Relaxed structures: CdTe

Films of CdTe with (010) faces were cut to different thicknesses. Each has the bulk's composition, and bare surfaces. The in-plane lattice was held at the bulk's, and all atoms relaxed.

CdTe (Pbca), relaxed in HSE06:
{"group": "Pbca", "cell": {"a": 7.928, "b": 9.296, "c": 8.091}, "sites": [["Cd", "8c", 0.1711, 0.6359, 0.5884], ["Te", "8c", 0.1911, 0.1313, 0.9099]]}

CdTe (Pbca), relaxed in PBEsol:
{"group": "Pbca", "cell": {"a": 7.841, "b": 9.198, "c": 7.999}, "sites": [["Cd", "8c", 0.1703, 0.6371, 0.5887], ["Te", "8c", 0.1916, 0.1303, 0.9104]]}

CdTe (Pbca), relaxed in r2SCAN:
{"group": "Pbca", "cell": {"a": 7.837, "b": 9.323, "c": 8.104}, "sites": [["Cd", "8c", 0.1644, 0.6386, 0.591], ["Te", "8c", 0.2008, 0.1278, 0.9132]]}

The (010) surface of CdTe (Pbca), 4.6 Å film, relaxed in HSE06:
8
Lattice="8.0884 0 0 0 7.9235 0 0 0 15.2013" pbc="T T F"
Te 7.298 2.569 6.32
Te 4.834 6.531 6.32
Cd 5.05 1.226 7.268
Cd 7.082 5.187 7.268
Cd 1.006 1.226 7.933
Cd 3.038 5.187 7.933
Te 3.254 2.569 8.882
Te 0.79 6.531 8.882

The (010) surface of CdTe (Pbca), 4.6 Å film, relaxed in PBEsol:
8
Lattice="7.9988 0 0 0 7.8408 0 0 0 15.2013" pbc="T T F"
Te 7.2 2.545 6.313
Te 4.799 6.465 6.313
Cd 4.98 1.21 7.288
Cd 7.018 5.131 7.288
Cd 0.981 1.21 7.913
Cd 3.018 5.131 7.913
Te 3.2 2.545 8.889
Te 0.799 6.465 8.889

The (010) surface of CdTe (Pbca), 4.6 Å film, relaxed in r2SCAN:
8
Lattice="8.1033 0 0 0 7.8536 0 0 0 15.2013" pbc="T T F"
Te 7.319 2.541 6.3
Te 4.836 6.468 6.3
Cd 5.065 1.22 7.272
Cd 7.09 5.147 7.272
Cd 1.013 1.22 7.929
Cd 3.039 5.147 7.929
Te 3.267 2.541 8.901
Te 0.785 6.468 8.901

The (010) surface of CdTe (Pbca), 9.2 Å film, relaxed in HSE06:
16
Lattice="8.0884 0 0 0 7.9235 0 0 0 19.8007" pbc="T T F"
Te 7.425 2.395 6.306
Te 4.707 6.357 6.306
Cd 5.147 1.045 7.117
Cd 6.986 5.007 7.117
Cd 0.649 1.341 8.54
Cd 3.396 5.303 8.54
Te 3.296 2.405 8.724
Te 0.748 6.366 8.724
Te 7.34 1.557 11.077
Te 4.792 5.519 11.077
Cd 4.693 2.621 11.261
Cd 7.44 6.582 11.261
Cd 1.103 2.916 12.683
Cd 2.941 6.878 12.683
Te 3.381 1.567 13.495
Te 0.663 5.529 13.495

The (010) surface of CdTe (Pbca), 9.2 Å film, relaxed in PBEsol:
16
Lattice="7.9988 0 0 0 7.8408 0 0 0 19.8007" pbc="T T F"
Te 7.337 2.385 6.331
Te 4.661 6.305 6.331
Cd 5.1 1.039 7.191
Cd 6.898 4.959 7.191
Cd 0.616 1.327 8.551
Cd 3.383 5.248 8.551
Te 3.237 2.386 8.746
Te 0.763 6.307 8.746
Te 7.236 1.534 11.055
Te 4.762 5.455 11.055
Cd 4.616 2.593 11.249
Cd 7.383 6.514 11.249
Cd 1.101 2.882 12.609
Cd 2.899 6.802 12.609
Te 3.338 1.536 13.469
Te 0.662 5.456 13.469

The (010) surface of CdTe (Pbca), 9.2 Å film, relaxed in r2SCAN:
16
Lattice="8.1033 0 0 0 7.8536 0 0 0 19.8007" pbc="T T F"
Te 7.444 2.325 6.284
Te 4.711 6.252 6.284
Cd 5.176 0.989 7.146
Cd 6.979 4.916 7.146
Cd 0.645 1.294 8.529
Cd 3.406 5.221 8.529
Te 3.304 2.329 8.742
Te 0.747 6.256 8.742
Te 7.356 1.598 11.059
Te 4.799 5.524 11.059
Cd 4.697 2.632 11.271
Cd 7.458 6.559 11.271
Cd 1.124 2.937 12.655
Cd 2.928 6.864 12.655
Te 3.392 1.602 13.517
Te 0.659 5.528 13.517

The (010) surface of CdTe (Pbca), 13.8 Å film, relaxed in HSE06:
24
Lattice="8.0884 0 0 0 7.9235 0 0 0 24.4002" pbc="T T F"
Te 7.435 2.453 6.29
Te 4.698 6.415 6.29
Cd 5.152 1.105 7.082
Cd 6.981 5.066 7.082
Cd 0.665 1.413 8.53
Cd 3.38 5.375 8.53
Te 3.302 2.473 8.68
Te 0.742 6.435 8.68
Te 7.345 1.59 11.059
Te 4.788 5.552 11.059
Cd 4.731 2.684 11.175
Cd 7.401 6.646 11.175
Cd 0.687 2.684 13.225
Cd 3.357 6.646 13.225
Te 3.3 1.59 13.341
Te 0.744 5.552 13.341
Te 7.346 2.473 15.721
Te 4.787 6.435 15.721
Cd 4.709 1.413 15.87
Cd 7.424 5.375 15.87
Cd 1.108 1.105 17.318
Cd 2.937 5.066 17.318
Te 3.391 2.453 18.11
Te 0.653 6.415 18.11

The (010) surface of CdTe (Pbca), 13.8 Å film, relaxed in PBEsol:
24
Lattice="7.9988 0 0 0 7.8408 0 0 0 24.4002" pbc="T T F"
Te 7.348 2.437 6.34
Te 4.651 6.357 6.34
Cd 5.104 1.093 7.182
Cd 6.894 5.013 7.182
Cd 0.638 1.392 8.562
Cd 3.362 5.313 8.562
Te 3.247 2.449 8.732
Te 0.752 6.369 8.732
Te 7.254 1.57 11.063
Te 4.744 5.491 11.063
Cd 4.671 2.656 11.195
Cd 7.327 6.576 11.195
Cd 0.671 2.656 13.205
Cd 3.328 6.576 13.205
Te 3.255 1.57 13.337
Te 0.745 5.491 13.337
Te 7.246 2.449 15.668
Te 4.752 6.369 15.668
Cd 4.637 1.392 15.838
Cd 7.361 5.313 15.838
Cd 1.105 1.093 17.218
Cd 2.894 5.013 17.218
Te 3.348 2.437 18.06
Te 0.651 6.357 18.06

The (010) surface of CdTe (Pbca), 13.8 Å film, relaxed in r2SCAN:
24
Lattice="8.1033 0 0 0 7.8536 0 0 0 24.4002" pbc="T T F"
Te 7.454 2.397 6.264
Te 4.701 6.323 6.264
Cd 5.181 1.061 7.111
Cd 6.974 4.988 7.111
Cd 0.668 1.375 8.508
Cd 3.384 5.302 8.508
Te 3.314 2.409 8.701
Te 0.738 6.336 8.701
Te 7.369 1.654 11.035
Te 4.786 5.581 11.035
Cd 4.748 2.718 11.188
Cd 7.407 6.645 11.188
Cd 0.696 2.718 13.212
Cd 3.355 6.645 13.212
Te 3.317 1.654 13.365
Te 0.734 5.581 13.365
Te 7.366 2.409 15.699
Te 4.789 6.336 15.699
Cd 4.72 1.375 15.892
Cd 7.435 5.302 15.892
Cd 1.13 1.061 17.29
Cd 2.922 4.988 17.29
Te 3.402 2.397 18.136
Te 0.65 6.323 18.136

The (010) surface of CdTe (Pbca), 18.4 Å film, relaxed in HSE06:
32
Lattice="8.0884 0 0 0 7.9235 0 0 0 28.9996" pbc="T T F"
Te 7.439 2.384 6.267
Te 4.694 6.346 6.267
Cd 5.154 1.036 7.053
Cd 6.978 4.998 7.053
Cd 0.667 1.35 8.511
Cd 3.377 5.312 8.511
Te 3.305 2.408 8.649
Te 0.739 6.37 8.649
Te 7.352 1.528 11.043
Te 4.781 5.49 11.043
Cd 4.74 2.621 11.139
Cd 7.393 6.583 11.139
Cd 0.706 2.613 13.213
Cd 3.338 6.575 13.213
Te 3.307 1.521 13.299
Te 0.737 5.483 13.299
Te 7.351 2.441 15.701
Te 4.782 6.403 15.701
Cd 4.75 1.348 15.787
Cd 7.382 5.31 15.787
Cd 0.695 1.34 17.861
Cd 3.349 5.302 17.861
Te 3.308 2.434 17.957
Te 0.736 6.396 17.957
Te 7.35 1.553 20.351
Te 4.783 5.515 20.351
Cd 4.711 2.612 20.488
Cd 7.421 6.573 20.488
Cd 1.11 2.926 21.946
Cd 2.934 6.888 21.946
Te 3.395 1.578 22.732
Te 0.649 5.539 22.732

The (010) surface of CdTe (Pbca), 18.4 Å film, relaxed in PBEsol:
32
Lattice="7.9988 0 0 0 7.8408 0 0 0 28.9996" pbc="T T F"
Te 7.355 2.366 6.342
Te 4.643 6.286 6.342
Cd 5.11 1.021 7.178
Cd 6.888 4.942 7.178
Cd 0.646 1.329 8.568
Cd 3.353 5.249 8.568
Te 3.256 2.383 8.728
Te 0.743 6.304 8.728
Te 7.268 1.516 11.073
Te 4.73 5.436 11.073
Cd 4.686 2.6 11.186
Cd 7.313 6.52 11.186
Cd 0.703 2.596 13.211
Cd 3.297 6.516 13.211
Te 3.273 1.51 13.326
Te 0.727 5.431 13.326
Te 7.272 2.41 15.674
Te 4.726 6.331 15.674
Cd 4.702 1.324 15.788
Cd 7.296 5.245 15.788
Cd 0.686 1.321 17.813
Cd 3.313 5.241 17.813
Te 3.269 2.405 17.927
Te 0.73 6.325 17.927
Te 7.255 1.537 20.271
Te 4.743 5.458 20.271
Cd 4.646 2.592 20.432
Cd 7.353 6.512 20.432
Cd 1.11 2.899 21.822
Cd 2.889 6.82 21.822
Te 3.355 1.555 22.657
Te 0.644 5.475 22.657

The (010) surface of CdTe (Pbca), 18.4 Å film, relaxed in r2SCAN:
32
Lattice="8.1033 0 0 0 7.8536 0 0 0 28.9996" pbc="T T F"
Te 7.458 2.332 6.238
Te 4.697 6.259 6.238
Cd 5.183 0.997 7.078
Cd 6.972 4.924 7.078
Cd 0.669 1.314 8.486
Cd 3.383 5.241 8.486
Te 3.317 2.347 8.667
Te 0.735 6.273 8.667
Te 7.376 1.585 11.016
Te 4.779 5.511 11.016
Cd 4.755 2.648 11.151
Cd 7.4 6.575 11.151
Cd 0.721 2.639 13.19
Cd 3.331 6.566 13.19
Te 3.329 1.574 13.324
Te 0.722 5.501 13.324
Te 7.381 2.353 15.675
Te 4.774 6.28 15.675
Cd 4.773 1.288 15.809
Cd 7.382 5.215 15.809
Cd 0.703 1.279 17.848
Cd 3.349 5.206 17.848
Te 3.324 2.342 17.984
Te 0.727 6.269 17.984
Te 7.368 1.58 20.332
Te 4.787 5.507 20.332
Cd 4.721 2.612 20.513
Cd 7.434 6.539 20.513
Cd 1.132 2.93 21.921
Cd 2.92 6.857 21.921
Te 3.406 1.595 22.762
Te 0.646 5.522 22.762
